Relaxed structures: Ta2NbN3

In Ta2NbN3, every Nb atom was replaced by V, Mo or W. Each began in the structure of Ta2NbN3, and the atoms and the lattice relaxed within its symmetry.

Ta2NbN3 (P-6), relaxed in rVV10 (Quantum ESPRESSO):
{"group": "P-6", "cell": {"a": 5.268, "c": 2.944}, "sites": [["N", "3j", 0.0036, 0.3917, 0], ["Nb", "1f", "2/3", "1/3", 0.5], ["Ta", "1a", 0, 0, 0], ["Ta", "1d", "1/3", "2/3", 0.5]]}

Ta2VN3 (P-6), relaxed in rVV10 (Quantum ESPRESSO):
{"group": "P-6", "cell": {"a": 5.166, "c": 2.868}, "sites": [["N", "3j", 0.398, 0.0067, 0], ["Ta", "1a", 0, 0, 0], ["Ta", "1d", "1/3", "2/3", 0.5], ["V", "1f", "2/3", "1/3", 0.5]]}

Ta2MoN3 (P-6), relaxed in PBEsol (our DFT code):
{"group": "P-6", "cell": {"a": 5.149, "c": 2.881}, "sites": [["Mo", "1f", "2/3", "1/3", 0.5], ["N", "3j", 0.0008, 0.3922, 0], ["Ta", "1a", 0, 0, 0], ["Ta", "1d", "1/3", "2/3", 0.5]]}

Ta2MoN3 (P-6), relaxed in rVV10 (Quantum ESPRESSO):
{"group": "P-6", "cell": {"a": 5.236, "c": 2.935}, "sites": [["Mo", "1f", "2/3", "1/3", 0.5], ["N", "3j", 0.0028, 0.3908, 0], ["Ta", "1a", 0, 0, 0], ["Ta", "1d", "1/3", "2/3", 0.5]]}

Ta2MoN3 (P-6), relaxed in r2SCAN (our DFT code):
{"group": "P-6", "cell": {"a": 5.178, "c": 2.898}, "sites": [["Mo", "1f", "2/3", "1/3", 0.5], ["N", "3j", 0.003, 0.3912, 0], ["Ta", "1a", 0, 0, 0], ["Ta", "1d", "1/3", "2/3", 0.5]]}

Ta2WN3 (P-6), relaxed in PBEsol (our DFT code):
{"group": "P-6", "cell": {"a": 5.147, "c": 2.886}, "sites": [["N", "3j", 0.395, 0.0029, 0], ["Ta", "1a", 0, 0, 0], ["Ta", "1d", "1/3", "2/3", 0.5], ["W", "1f", "2/3", "1/3", 0.5]]}

Ta2WN3 (P-6), relaxed in rVV10 (Quantum ESPRESSO):
{"group": "P-6", "cell": {"a": 5.23, "c": 2.94}, "sites": [["N", "3j", 0.3922, 0.0016, 0], ["Ta", "1a", 0, 0, 0], ["Ta", "1d", "1/3", "2/3", 0.5], ["W", "1f", "2/3", "1/3", 0.5]]}

Ta2WN3 (P-6), held on the lattice of Ta2NbN3, relaxed in PBEsol (our DFT code):
{"group": "P-6", "cell": {"a": 5.185, "c": 2.896}, "sites": [["N", "3j", 0.3939, 0.0028, 0], ["Ta", "1a", 0, 0, 0], ["Ta", "1d", "1/3", "2/3", 0.5], ["W", "1f", "2/3", "1/3", 0.5]]}

Ta2WN3 (P-6), held on the lattice of Ta2NbN3, relaxed in rVV10 (Quantum ESPRESSO):
{"group": "P-6", "cell": {"a": 5.268, "c": 2.944}, "sites": [["N", "3j", 0.391, 0.0015, 0], ["Ta", "1a", 0, 0, 0], ["Ta", "1d", "1/3", "2/3", 0.5], ["W", "1f", "2/3", "1/3", 0.5]]}
